Relaxed structures: Tl3NbS4

The amount of Hg in Tl3NbS4 was varied, by putting it in place of one Tl atom in cells of 32 and 16 atoms. In each cell the atoms and the lattice relaxed.

Tl3NbS4 (I-43m), relaxed in r2SCAN (our DFT code):
{"group": "I-43m", "cell": {"a": 7.731}, "sites": [["Nb", "2a", 0, 0, 0], ["S", "8c", 0.1706, 0.1706, 0.8294], ["Tl", "6b", 0, 0, 0.5]]}

Tl3NbS4 (I-43m), relaxed in PBEsol (our DFT code):
{"group": "I-43m", "cell": {"a": 7.579}, "sites": [["Nb", "2a", 0, 0, 0], ["S", "8c", 0.1734, 0.1734, 0.8266], ["Tl", "6b", 0, 0, 0.5]]}

Tl3NbS4 (I-43m), relaxed in LDA (Quantum ESPRESSO):
{"group": "I-43m", "cell": {"a": 7.435}, "sites": [["Nb", "2a", 0, 0, 0], ["S", "8c", 0.1759, 0.1759, 0.8241], ["Tl", "6b", 0, 0, 0.5]]}

Tl3NbS4 (I-43m), relaxed in r2SCAN+SOC (our DFT code):
{"group": "I-43m", "cell": {"a": 7.712}, "sites": [["Nb", "2a", 0, 0, 0], ["S", "8c", 0.171, 0.171, 0.829], ["Tl", "6b", 0, 0, 0.5]]}

Tl3NbS4 (I-43m), relaxed in HSE06 (our DFT code):
{"group": "I-43m", "cell": {"a": 7.788}, "sites": [["Nb", "2a", 0, 0, 0], ["S", "8c", 0.1685, 0.1685, 0.8315], ["Tl", "6b", 0, 0, 0.5]]}

Tl3NbS4 (I-43m), relaxed in HISS (our DFT code):
{"group": "I-43m", "cell": {"a": 7.734}, "sites": [["Nb", "2a", 0, 0, 0], ["S", "8c", 0.169, 0.169, 0.831], ["Tl", "6b", 0, 0, 0.5]]}

Hg substituting for Tl in Tl3NbS4 (I-43m), 8.33% Hg, spin-polarized, relaxed in r2SCAN (our DFT code):
{"group": "I-4m2", "cell": {"a": 10.967, "c": 15.171}, "sites": [["Hg", "2b", 0, 0, 0.5], ["Nb", "4e", 0, 0, 0.261], ["Nb", "4f", 0, 0.5, 0.5001], ["S", "8i", 0, 0.167, 0.8281], ["S", "8i", 0, 0.1716, 0.3483], ["S", "8i", 0, 0.3286, 0.0857], ["S", "8i", 0, 0.3313, 0.588], ["Tl", "2a", 0, 0, 0], ["Tl", "2c", 0, 0.5, 0.25], ["Tl", "2d", 0, 0.5, 0.75], ["Tl", "8g", 0.2418, 0.2418, 0.5], ["Tl", "8h", 0.2458, 0.2542, 0.25]]}

Hg substituting for Tl in Tl3NbS4 (I-43m), 8.33% Hg, spin-polarized, relaxed in PBEsol (our DFT code):
{"group": "I-4m2", "cell": {"a": 10.751, "c": 14.85}, "sites": [["Hg", "2b", 0, 0, 0.5], ["Nb", "4e", 0, 0, 0.2619], ["Nb", "4f", 0, 0.5, 0.0003], ["S", "8i", 0, 0.1691, 0.8295], ["S", "8i", 0, 0.1744, 0.3508], ["S", "8i", 0, 0.3253, 0.0871], ["S", "8i", 0, 0.3289, 0.5895], ["Tl", "2a", 0, 0, 0], ["Tl", "2c", 0, 0.5, 0.25], ["Tl", "2d", 0, 0.5, 0.75], ["Tl", "8g", 0.2426, 0.2426, 0.5], ["Tl", "8h", 0.2447, 0.2553, 0.25]]}

Hg substituting for Tl in Tl3NbS4 (I-43m), 8.33% Hg, spin-polarized, relaxed in HSE06 (our DFT code):
{"group": "I-4m2", "cell": {"a": 11.053, "c": 15.259}, "sites": [["Hg", "2b", 0, 0, 0.5], ["Nb", "4e", 0, 0, 0.2618], ["Nb", "4f", 0, 0.5, 0.5001], ["S", "8i", 0, 0.1649, 0.8263], ["S", "8i", 0, 0.1689, 0.3486], ["S", "8i", 0, 0.3311, 0.085], ["S", "8i", 0, 0.3335, 0.5871], ["Tl", "2a", 0, 0, 0], ["Tl", "2c", 0, 0.5, 0.25], ["Tl", "2d", 0, 0.5, 0.75], ["Tl", "8g", 0.2411, 0.2411, 0.5], ["Tl", "8h", 0.246, 0.254, 0.25]]}

Hg substituting for Tl in Tl3NbS4 (I-43m), 8.33% Hg, spin-polarized, relaxed in HISS (our DFT code):
{"group": "I-4m2", "cell": {"a": 10.975, "c": 15.157}, "sites": [["Hg", "2b", 0, 0, 0.5], ["Nb", "4e", 0, 0, 0.2616], ["Nb", "4f", 0, 0.5, 0.0001], ["S", "8i", 0, 0.1657, 0.8264], ["S", "8i", 0, 0.1689, 0.3491], ["S", "8i", 0, 0.3304, 0.0853], ["S", "8i", 0, 0.3329, 0.587], ["Tl", "2a", 0, 0, 0], ["Tl", "2c", 0, 0.5, 0.25], ["Tl", "2d", 0, 0.5, 0.75], ["Tl", "8g", 0.2421, 0.2421, 0.5], ["Tl", "8h", 0.2455, 0.2545, 0.25]]}

Hg substituting for Tl in Tl3NbS4 (I-43m), 8.33% Hg, spin-polarized, relaxed in LDA (SIESTA) (doubtful):
{"group": "I-4m2", "cell": {"a": 10.58, "c": 14.653}, "sites": [["Hg", "2b", 0, 0, 0.5], ["Nb", "4e", 0, 0, 0.2606], ["Nb", "4f", 0, 0.5, 0.0006], ["S", "8i", 0, 0.1724, 0.8316], ["S", "8i", 0, 0.1739, 0.3536], ["S", "8i", 0, 0.3223, 0.0884], ["S", "8i", 0, 0.326, 0.5902], ["Tl", "2a", 0, 0, 0], ["Tl", "2c", 0, 0.5, 0.25], ["Tl", "2d", 0, 0.5, 0.75], ["Tl", "8g", 0.2439, 0.2439, 0.5], ["Tl", "8h", 0.2439, 0.2561, 0.25]]}

Hg substituting for Tl in Tl3NbS4 (I-43m), 16.7% Hg, relaxed in r2SCAN (our DFT code):
{"group": "P-42m", "cell": {"a": 7.773, "c": 7.424}, "sites": [["Hg", "1c", 0, 0, 0.5], ["Nb", "1a", 0, 0, 0], ["Nb", "1b", 0.5, 0.5, 0.5], ["S", "4n", 0.1661, 0.1661, 0.1872], ["S", "4n", 0.3301, 0.3301, 0.6769], ["Tl", "1d", 0.5, 0.5, 0], ["Tl", "2e", 0, 0.5, 0], ["Tl", "2f", 0, 0.5, 0.5]]}

Hg substituting for Tl in Tl3NbS4 (I-43m), 16.7% Hg, relaxed in PBEsol (our DFT code):
{"group": "P-42m", "cell": {"a": 7.622, "c": 7.259}, "sites": [["Hg", "1c", 0, 0, 0.5], ["Nb", "1a", 0, 0, 0], ["Nb", "1b", 0.5, 0.5, 0.5], ["S", "4n", 0.1677, 0.1677, 0.1933], ["S", "4n", 0.3273, 0.3273, 0.6802], ["Tl", "1d", 0.5, 0.5, 0], ["Tl", "2e", 0, 0.5, 0], ["Tl", "2f", 0, 0.5, 0.5]]}

Hg substituting for Tl in Tl3NbS4 (I-43m), 16.7% Hg, relaxed in LDA (Quantum ESPRESSO):
{"group": "P-42m", "cell": {"a": 7.478, "c": 7.13}, "sites": [["Hg", "1c", 0, 0, 0.5], ["Nb", "1a", 0, 0, 0], ["Nb", "1b", 0.5, 0.5, 0.5], ["S", "4n", 0.1696, 0.1696, 0.1969], ["S", "4n", 0.3247, 0.3247, 0.6824], ["Tl", "1d", 0.5, 0.5, 0], ["Tl", "2e", 0, 0.5, 0], ["Tl", "2f", 0, 0.5, 0.5]]}

Hg substituting for Tl in Tl3NbS4 (I-43m), 16.7% Hg, relaxed in r2SCAN+SOC (our DFT code):
{"group": "P-42m", "cell": {"a": 7.758, "c": 7.392}, "sites": [["Hg", "1c", 0, 0, 0.5], ["Nb", "1a", 0, 0, 0], ["Nb", "1b", 0.5, 0.5, 0.5], ["S", "4n", 0.166, 0.166, 0.1889], ["S", "4n", 0.3298, 0.3298, 0.6776], ["Tl", "1d", 0.5, 0.5, 0], ["Tl", "2e", 0, 0.5, 0], ["Tl", "2f", 0, 0.5, 0.5]]}

Hg substituting for Tl in Tl3NbS4 (I-43m), 16.7% Hg, relaxed in HSE06 (our DFT code):
{"group": "P-42m", "cell": {"a": 7.84, "c": 7.436}, "sites": [["Hg", "1c", 0, 0, 0.5], ["Nb", "1a", 0, 0, 0], ["Nb", "1b", 0.5, 0.5, 0.5], ["S", "4n", 0.1631, 0.1631, 0.1877], ["S", "4n", 0.3326, 0.3326, 0.6759], ["Tl", "1d", 0.5, 0.5, 0], ["Tl", "2e", 0, 0.5, 0], ["Tl", "2f", 0, 0.5, 0.5]]}
